Relaxed structures: Ta5Nb2N7

The amount of W in Ta5Nb2N7 was varied, by putting it in place of one Nb atom in cells of 42 and 28 atoms. In each cell the atoms and the lattice relaxed.

Ta5Nb2N7 (P-6m2), relaxed in PBEsol (our DFT code):
{"group": "P-6m2", "cell": {"a": 2.927, "c": 20.071}, "sites": [["N", "1f", "2/3", "1/3", 0.5], ["N", "2i", "2/3", "1/3", 0.0709], ["N", "2i", "2/3", "1/3", 0.2147], ["N", "2i", "2/3", "1/3", 0.3571], ["Nb", "2g", 0, 0, 0.1428], ["Ta", "1a", 0, 0, 0], ["Ta", "2g", 0, 0, 0.2855], ["Ta", "2g", 0, 0, 0.4285]]}

Ta5Nb2N7 (P-6m2), relaxed in BEEF-vdW (VASP):
{"group": "P-6m2", "cell": {"a": 2.956, "c": 20.311}, "sites": [["N", "1f", "2/3", "1/3", 0.5], ["N", "2i", "2/3", "1/3", 0.071], ["N", "2i", "2/3", "1/3", 0.2146], ["N", "2i", "2/3", "1/3", 0.357], ["Nb", "2g", 0, 0, 0.1427], ["Ta", "1a", 0, 0, 0], ["Ta", "2g", 0, 0, 0.2854], ["Ta", "2g", 0, 0, 0.4285]]}

Ta5Nb2N7 (P-6m2), relaxed in r2SCAN+SOC (our DFT code):
{"group": "P-6m2", "cell": {"a": 2.94, "c": 20.172}, "sites": [["N", "1f", "2/3", "1/3", 0.5], ["N", "2i", "2/3", "1/3", 0.0708], ["N", "2i", "2/3", "1/3", 0.215], ["N", "2i", "2/3", "1/3", 0.3572], ["Nb", "2g", 0, 0, 0.1429], ["Ta", "1a", 0, 0, 0], ["Ta", "2g", 0, 0, 0.2857], ["Ta", "2g", 0, 0, 0.4286]]}

W substituting for Nb in Ta5Nb2N7 (P-6m2), 16.7% W, relaxed in r2SCAN (our DFT code):
{"group": "P31m", "cell": {"a": 5.086, "c": 20.165}, "sites": [["N", "3c", 0, 0.6666, 0.5004], ["N", "3c", 0, 0.6666, 0.2148], ["N", "3c", 0, 0.6666, 0.3574], ["N", "3c", 0, 0.6671, 0.6435], ["N", "3c", 0, 0.6671, 0.0699], ["N", "3c", 0, 0.67, 0.7865], ["N", "3c", 0, 0.6701, 0.9276], ["Nb", "1a", 0, 0, 0.1426], ["Nb", "2b", "1/3", "2/3", 0.1426], ["Nb", "2b", "1/3", "2/3", 0.8572], ["Ta", "1a", 0, 0, 0.2856], ["Ta", "1a", 0, 0, 0.4286], ["Ta", "1a", 0, 0, 0.5717], ["Ta", "1a", 0, 0, 0.7147], ["Ta", "1a", 0, 0, 0.9997], ["Ta", "2b", "1/3", "2/3", 0.2855], ["Ta", "2b", "1/3", "2/3", 0.4286], ["Ta", "2b", "1/3", "2/3", 0.5717], ["Ta", "2b", "1/3", "2/3", 0.7148], ["Ta", "2b", "1/3", "2/3", 0.9996], ["W", "1a", 0, 0, 0.8572]]}

W substituting for Nb in Ta5Nb2N7 (P-6m2), 16.7% W, relaxed in PBEsol (our DFT code):
{"group": "P31m", "cell": {"a": 5.063, "c": 20.057}, "sites": [["N", "3c", 0, 0.6666, 0.5004], ["N", "3c", 0, 0.6666, 0.2145], ["N", "3c", 0, 0.6667, 0.3572], ["N", "3c", 0, 0.667, 0.6436], ["N", "3c", 0, 0.667, 0.0701], ["N", "3c", 0, 0.67, 0.7866], ["N", "3c", 0, 0.6701, 0.9276], ["Nb", "1a", 0, 0, 0.1425], ["Nb", "2b", "1/3", "2/3", 0.1425], ["Nb", "2b", "1/3", "2/3", 0.8573], ["Ta", "1a", 0, 0, 0.2854], ["Ta", "1a", 0, 0, 0.4286], ["Ta", "1a", 0, 0, 0.5717], ["Ta", "1a", 0, 0, 0.7148], ["Ta", "1a", 0, 0, 0.9998], ["Ta", "2b", "1/3", "2/3", 0.2854], ["Ta", "2b", "1/3", "2/3", 0.4286], ["Ta", "2b", "1/3", "2/3", 0.5718], ["Ta", "2b", "1/3", "2/3", 0.7149], ["Ta", "2b", "1/3", "2/3", 0.9996], ["W", "1a", 0, 0, 0.8573]]}

W substituting for Nb in Ta5Nb2N7 (P-6m2), 16.7% W, relaxed in BEEF-vdW (VASP):
{"group": "P31m", "cell": {"a": 5.113, "c": 20.302}, "sites": [["N", "3c", 0, 0.6666, 0.5004], ["N", "3c", 0, 0.6666, 0.2144], ["N", "3c", 0, 0.6666, 0.3572], ["N", "3c", 0, 0.667, 0.6436], ["N", "3c", 0, 0.6671, 0.0701], ["N", "3c", 0, 0.6696, 0.7867], ["N", "3c", 0, 0.6696, 0.9276], ["Nb", "1a", 0, 0, 0.1426], ["Nb", "2b", "1/3", "2/3", 0.1425], ["Nb", "2b", "1/3", "2/3", 0.8573], ["Ta", "1a", 0, 0, 0.2853], ["Ta", "1a", 0, 0, 0.4285], ["Ta", "1a", 0, 0, 0.5717], ["Ta", "1a", 0, 0, 0.7148], ["Ta", "1a", 0, 0, 0.9998], ["Ta", "2b", "1/3", "2/3", 0.2853], ["Ta", "2b", "1/3", "2/3", 0.4285], ["Ta", "2b", "1/3", "2/3", 0.5717], ["Ta", "2b", "1/3", "2/3", 0.7149], ["Ta", "2b", "1/3", "2/3", 0.9997], ["W", "1a", 0, 0, 0.8573]]}

W substituting for Nb in Ta5Nb2N7 (P-6m2), 16.7% W, relaxed in r2SCAN+SOC (our DFT code):
{"group": "P31m", "cell": {"a": 5.085, "c": 20.156}, "sites": [["N", "3c", 0, 0.6666, 0.5004], ["N", "3c", 0, 0.6666, 0.2148], ["N", "3c", 0, 0.6667, 0.3573], ["N", "3c", 0, 0.6671, 0.6435], ["N", "3c", 0, 0.6671, 0.0699], ["N", "3c", 0, 0.67, 0.7864], ["N", "3c", 0, 0.67, 0.9276], ["Nb", "1a", 0, 0, 0.1427], ["Nb", "2b", "1/3", "2/3", 0.1426], ["Nb", "2b", "1/3", "2/3", 0.8572], ["Ta", "1a", 0, 0, 0.2856], ["Ta", "1a", 0, 0, 0.4286], ["Ta", "1a", 0, 0, 0.5716], ["Ta", "1a", 0, 0, 0.7146], ["Ta", "1a", 0, 0, 0.9997], ["Ta", "2b", "1/3", "2/3", 0.2856], ["Ta", "2b", "1/3", "2/3", 0.4287], ["Ta", "2b", "1/3", "2/3", 0.5717], ["Ta", "2b", "1/3", "2/3", 0.7147], ["Ta", "2b", "1/3", "2/3", 0.9996], ["W", "1a", 0, 0, 0.8572]]}

W substituting for Nb in Ta5Nb2N7 (P-6m2), 25% W, relaxed in r2SCAN (our DFT code):
28
Lattice="2.9357 0 0 -1.4678 2.5424 0 0 0 40.3115" pbc="T T T"
Ta 0 0 0.005
N 1.468 0.847 1.437
Nb 0 0 2.889
N 1.468 0.847 4.35
Ta 0 0 5.773
N 1.468 0.847 7.224
Ta 0 0 8.658
N 1.468 0.847 10.11
Ta 0 0 11.543
N 1.468 0.847 12.997
Ta 0 0 14.429
N 1.468 0.847 15.882
W 0 0 17.277
N 1.468 0.847 18.667
Ta 0 0 20.126
N 1.468 0.847 21.536
Nb 0 0 23.01
N 1.468 0.847 24.46
Ta 0 0 25.893
N 1.468 0.847 27.334
Ta 0 0 28.778
N 1.468 0.847 30.218
Ta 0 0 31.663
N 1.468 0.847 33.102
Ta 0 0 34.549
N 1.468 0.847 35.976
Nb 0 0 37.433
N 1.468 0.847 38.887

W substituting for Nb in Ta5Nb2N7 (P-6m2), 25% W, relaxed in PBEsol (our DFT code):
28
Lattice="2.9225 0 0 -1.4613 2.531 0 0 0 40.0985" pbc="T T T"
Ta 0 0 0.005
N 1.461 0.844 1.432
Nb 0 0 2.873
N 1.461 0.844 4.32
Ta 0 0 5.74
N 1.461 0.844 7.183
Ta 0 0 8.612
N 1.461 0.844 10.055
Ta 0 0 11.483
N 1.461 0.844 12.928
Ta 0 0 14.355
N 1.461 0.844 15.799
W 0 0 17.187
N 1.461 0.844 18.571
Ta 0 0 20.021
N 1.461 0.844 21.429
Nb 0 0 22.886
N 1.461 0.844 24.326
Ta 0 0 25.753
N 1.461 0.844 27.188
Ta 0 0 28.625
N 1.461 0.844 30.059
Ta 0 0 31.497
N 1.461 0.844 32.93
Ta 0 0 34.369
N 1.461 0.844 35.791
Nb 0 0 37.236
N 1.461 0.844 38.679

W substituting for Nb in Ta5Nb2N7 (P-6m2), 25% W, relaxed in BEEF-vdW (VASP):
28
Lattice="2.9518 0 0 -1.4759 2.5563 0 0 0 40.5891" pbc="T T T"
Ta 0 0 0.004
N 1.476 0.852 1.449
Nb 0 0 2.905
N 1.476 0.852 4.369
Ta 0 0 5.805
N 1.476 0.852 7.267
Ta 0 0 8.712
N 1.476 0.852 10.175
Ta 0 0 11.619
N 1.476 0.852 13.083
Ta 0 0 14.526
N 1.476 0.852 15.989
W 0 0 17.398
N 1.476 0.852 18.802
Ta 0 0 20.271
N 1.476 0.852 21.694
Nb 0 0 23.17
N 1.476 0.852 24.625
Ta 0 0 26.07
N 1.476 0.852 27.523
Ta 0 0 28.978
N 1.476 0.852 30.429
Ta 0 0 31.885
N 1.476 0.852 33.335
Ta 0 0 34.792
N 1.476 0.852 36.232
Nb 0 0 37.693
N 1.476 0.852 39.152

W substituting for Nb in Ta5Nb2N7 (P-6m2), 25% W, relaxed in r2SCAN+SOC (our DFT code):
28
Lattice="2.935 0 0 -1.4675 2.5418 0 0 0 40.2979" pbc="T T T"
Ta 0 0 0.005
N 1.467 0.847 1.437
Nb 0 0 2.889
N 1.467 0.847 4.349
Ta 0 0 5.772
N 1.467 0.847 7.222
Ta 0 0 8.655
N 1.467 0.847 10.106
Ta 0 0 11.539
N 1.467 0.847 12.99
Ta 0 0 14.421
N 1.467 0.847 15.87
W 0 0 17.271
N 1.467 0.847 18.665
Ta 0 0 20.12
N 1.467 0.847 21.532
Nb 0 0 23.003
N 1.467 0.847 24.452
Ta 0 0 25.885
N 1.467 0.847 27.325
Ta 0 0 28.769
N 1.467 0.847 30.208
Ta 0 0 31.653
N 1.467 0.847 33.091
Ta 0 0 34.536
N 1.467 0.847 35.963
Nb 0 0 37.42
N 1.467 0.847 38.875
